Orthorhombic V3GaC from first principles

The starting structure is a calculated one from the Alexandria database (agm003708311).

The geometry is from r2SCAN (VASP, 520 eV cutoff) under symmetry constraints. Values from PBEsol (GPAW) and the machine-learned potential PET-MAD-S 1.6 follow a separate relaxation.

Computing times, on virtual CPUs of a shared Intel Xeon server
Method | k-points | One run
r2SCAN (VASP) | 12×12×4 | not given
PBEsol (GPAW) | 12×12×4 | 2.8 min on 8 CPUs
rSCAN (GPAW) | 12×12×4 | 8.9 min on 8 CPUs
TM (VASP) | 12×12×4 | not given
PET-MAD-S 1.6 | n/a | under 1 s on 1 CPU
One run is the wall time to compute the 10-atom cell from scratch, at fixed geometry with those k-points, plus any analysis of its bands, orbitals and charges, which differs between methods.

The formation energy's elemental references include diamond-cubic C. Optical values are for the mean permittivity over polarisations, from direct transitions, broadened by 0.1 eV or more, and lack excitons, local fields and phonons. They have a k-mesh of their own (16×16×6), which can leave them a few per cent off. Free electrons have Gaussian fillings of 0.2 eV here, and an assumed damping of 0.1 eV. In tests on known metals, the reflectance of orange or red light was typically 5 points off, but up to 30 in coloured ones such as copper and gold.

The crystal is orthorhombic (Cmcm). Its primitive cell in JSON:
{"lattice_angstrom": [[1.4875, -5.0863, 0.0], [1.4875, 5.0863, 0.0], [0.0, 0.0, 7.9428]], "species": ["C", "C", "V", "V", "V", "V", "V", "V", "Ga", "Ga"], "fractional": [[0.0, 0.0, 0.0], [0.0, 0.0, 0.5], [0.9604, 0.0396, 0.25], [0.0396, 0.9604, 0.75], [0.6285, 0.3715, 0.0413], [0.3715, 0.6285, 0.9587], [0.3715, 0.6285, 0.5413], [0.6285, 0.3715, 0.4587], [0.2547, 0.7453, 0.25], [0.7453, 0.2547, 0.75]]}

Property | r2SCAN | PBEsol | PET-MAD-S 1.6
Formation energy (eV/atom) | −0.507 | −0.457 | −0.491
Volume per atom (Å³) | 12.02 | 11.91 | 12.00
Reflectance at 589 nm (%) | 52.7 | 49.2 | n/a
Refractive index at 589 nm | 3.43 | 3.30 | n/a

It has no band gap in r2SCAN, and the states at the Fermi level are mainly V d. In VASP, PBEsol gives a reflectance at 589 nm of 53.9% (while in GPAW it gives 49.2%).

At 0 K, PET-MAD-S 1.6 finds no imaginary vibration in a supercell of 80 atoms.